Relaxed structures: Be2Si2P3As

The Be and Si atoms of Be2Si2P3As were arranged in different patterns on the sites that they share. All patterns used one cell of 16 atoms with 8 of these sites, and the atoms and the lattice relaxed.

Be2Si2P3As (C2), relaxed in HSE06 (VASP):
{"group": "C2", "cell": {"a": 11.485, "b": 5.151, "c": 5.157, "beta": 116.5}, "sites": [["As", "2b", 0, 0.761, 0.5], ["Be", "4c", 0.128, 0.9995, 0.3702], ["P", "2a", 0, 0.2272, 0], ["P", "4c", 0.25, 0.7418, 0.2626], ["Si", "4c", 0.1269, 0.486, 0.8828]]}

Be2Si2P3As (Fmm2), P1 order with 67% unlike pairs, relaxed in HSE06 (VASP):
{"group": "Fmm2", "cell": {"a": 7.254, "b": 7.282, "c": 10.309}, "sites": [["As", "4a", 0, 0, 0.2682], ["Be", "8d", 0.242, 0, 0.8846], ["P", "4a", 0, 0, 0.7639], ["P", "8b", 0.25, 0.25, 0.4981], ["Si", "8c", 0, 0.2444, 0.6298]]}

Be2Si2P3As (Fmm2), P1 order with 67% unlike pairs, relaxed in PBEsol (GPAW):
{"group": "Fmm2", "cell": {"a": 7.27, "b": 7.295, "c": 10.305}, "sites": [["As", "4a", 0, 0, 0.9877], ["Be", "8d", 0.2415, 0, 0.3723], ["P", "4a", 0, 0, 0.4923], ["P", "8b", 0.25, 0.25, 0.2602], ["Si", "8c", 0, 0.2443, 0.6274]]}

Be2Si2P3As (Fmm2), P1 order with 67% unlike pairs, relaxed in r2SCAN (VASP):
{"group": "Fmm2", "cell": {"a": 7.275, "b": 7.301, "c": 10.339}, "sites": [["As", "4a", 0, 0, 0.9892], ["Be", "8d", 0.2418, 0, 0.3725], ["P", "4a", 0, 0, 0.4937], ["P", "8b", 0.25, 0.25, 0.2587], ["Si", "8c", 0, 0.2444, 0.6274]]}

Be2Si2P3As (P1), P1 order with 58% unlike pairs, relaxed in PBEsol (GPAW):
16
Lattice="5.7574 -2.5823 -0.0048 3.4498 2.5776 4.6115 -2.2999 -5.1519 4.6113" pbc="T T T"
Si 3.991 -2.522 0.603
Si 0.545 -2.643 1.821
P 4.684 -1.306 2.355
Si 2.815 -0.085 2.726
Si 2.929 -5.205 2.959
P 1.106 -1.321 3.548
Be -0.459 -5.099 4.044
Be 5.166 -2.63 3.967
As 3.531 1.29 4.548
As 3.493 -3.837 4.728
Be 1.684 -2.64 5.187
P -0.034 -3.841 5.705
P 5.723 -1.396 5.706
Be 4.063 -5.251 6.341
P 2.282 -1.441 6.903
P 4.53 -3.91 7.995

Be2Si2P3As (P1), P1 order with 58% unlike pairs, relaxed in r2SCAN (VASP):
16
Lattice="5.7688 -2.5855 -0.003 3.4596 2.5843 4.6234 -2.3041 -5.1609 4.6189" pbc="T T T"
Si 3.999 -2.529 0.604
Si 0.547 -2.645 1.823
P 4.679 -1.31 2.351
Si 2.824 -0.082 2.739
Si 2.934 -5.212 2.962
P 1.114 -1.323 3.538
Be 5.173 -2.635 3.975
Be -0.461 -5.107 4.056
As 3.528 1.288 4.567
As 3.498 -3.852 4.723
Be 1.693 -2.645 5.201
P -0.027 -3.858 5.729
P 5.738 -1.384 5.728
Be 4.075 -5.257 6.351
P 2.295 -1.421 6.922
P 4.557 -3.914 8.024

Be2Si2P3As (Pm), P1 order with 50% unlike pairs, relaxed in HSE06 (VASP):
{"group": "Pm", "cell": {"a": 6.296, "b": 7.286, "c": 6.309, "beta": 109.5}, "sites": [["As", "1a", 0.8972, 0, 0.8796], ["As", "1b", 0.3458, 0.5, 0.3631], ["Be", "1a", 0.2835, 0, 0.0097], ["Be", "1b", 0.2643, 0.5, 0.9936], ["Be", "2c", 0.265, 0.2428, 0.5066], ["P", "1a", 0.3527, 0, 0.3651], ["P", "1b", 0.8896, 0.5, 0.8778], ["P", "2c", 0.3552, 0.2497, 0.866], ["P", "2c", 0.8874, 0.2499, 0.3768], ["Si", "1a", 0.7193, 0, 0.4809], ["Si", "1b", 0.7292, 0.5, 0.4925], ["Si", "2c", 0.723, 0.2559, 0.9909]]}

Be2Si2P3As (Pm), P1 order with 50% unlike pairs, relaxed in PBEsol (GPAW):
{"group": "Pm", "cell": {"a": 6.286, "b": 7.301, "c": 6.319, "beta": 109.55}, "sites": [["As", "1a", 0.9006, 0, 0.8805], ["As", "1b", 0.3421, 0.5, 0.362], ["Be", "1a", 0.2859, 0, 0.0104], ["Be", "1b", 0.2645, 0.5, 0.9932], ["Be", "2c", 0.2644, 0.2425, 0.5067], ["P", "1a", 0.3496, 0, 0.3643], ["P", "1b", 0.8923, 0.5, 0.8783], ["P", "2c", 0.3531, 0.2497, 0.8653], ["P", "2c", 0.8896, 0.25, 0.3776], ["Si", "1a", 0.7187, 0, 0.4806], ["Si", "1b", 0.7283, 0.5, 0.4924], ["Si", "2c", 0.7233, 0.256, 0.9909]]}

Be2Si2P3As (Pm), P1 order with 50% unlike pairs, relaxed in r2SCAN (VASP):
{"group": "Pm", "cell": {"a": 6.316, "b": 7.31, "c": 6.328, "beta": 109.49}, "sites": [["As", "1a", 0.8968, 0, 0.8794], ["As", "1b", 0.3464, 0.5, 0.3634], ["Be", "1a", 0.2842, 0, 0.0099], ["Be", "1b", 0.2642, 0.5, 0.9935], ["Be", "2c", 0.265, 0.2427, 0.5067], ["P", "1a", 0.3537, 0, 0.3655], ["P", "1b", 0.8886, 0.5, 0.8773], ["P", "2c", 0.3563, 0.2497, 0.8664], ["P", "2c", 0.8865, 0.25, 0.3765], ["Si", "1a", 0.7191, 0, 0.4809], ["Si", "1b", 0.7286, 0.5, 0.4923], ["Si", "2c", 0.7228, 0.2559, 0.9908]]}
